Magnetic moments of CaVSi2 (Pnma)

The starting structure is that of LiEuGe2 (Pnma), with Li replaced by V, Eu replaced by Ca, and Ge replaced by Si.

Method
VASP relaxed the atoms and the lattice in PBE, with PBE PAW potentials (Si, Ca_pv, V_pv), a 520 eV cutoff, Gaussian smearing of 0.1 eV and 4×7×3 k-points along the computed cell's own vectors. The spins are collinear and spin–orbit coupling is left out, so no moment has an orbital part. An atom's moment is the part within a sphere round it, so the atoms' moments needn't add up to the cell's.

Computing times, on virtual CPUs of a shared server
Method | k-points | Work | Runs | Total CPU time
PBE (VASP) | 4×7×3 | 1 cell of 16 atoms, relaxed | 5 | 94 min
A total includes any relaxation, mostly from another method's geometry, and further runs for band edges, spin states, other properties or references, whose cells and meshes can differ.

The PBE formation energy is against the pure elements, each relaxed by the same method, and has no fitted corrections. In a test on known compounds, such values lay typically 0.05 eV per atom from measured enthalpies, and over 0.18 in one case of ten. It doesn't show whether the crystal is stable against other compounds.

Structure
The crystal is orthorhombic, Pnma (No. 62), with a = 7.683 Å, b = 3.717 Å, c = 10.258 Å. These and the sites are of the conventional cell, and the computed one has 16 atoms.

Element | Site | Position | Spin moment in PBE (μB)
Si | 4c | 0.2232, 1/4, 0.5669 | 0.00
Si | 4c | 0.1748, 1/4, 0.1941 | 0.00
Ca | 4c | 0.1290, 1/4, 0.8690 | 0.00
V | 4c | 0.4952, 1/4, 0.0962 | 0.00

Results
Property | Method and value
Net spin moment of the 16-atom cell | PBE gives 0.00 μB
Formation energy | PBE gives −0.389 eV/atom
Volume | PBE gives 18.31 Å³ per atom

In PBE the state given has no atom with a moment of 0.1 μB or more, and no gap or one of under 0.1 eV. Its spins started with sizes of 2.5 μB on V. The crystal was first relaxed from a start with parallel spins, and two other patterns of signs were then tried at that geometry. Both ended with much the same moments as the first. An order that wasn't tried may lie lower. The relaxation kept the symmetry of the atoms and their starting spins. Any distortions of under 0.02 Å were then averaged out.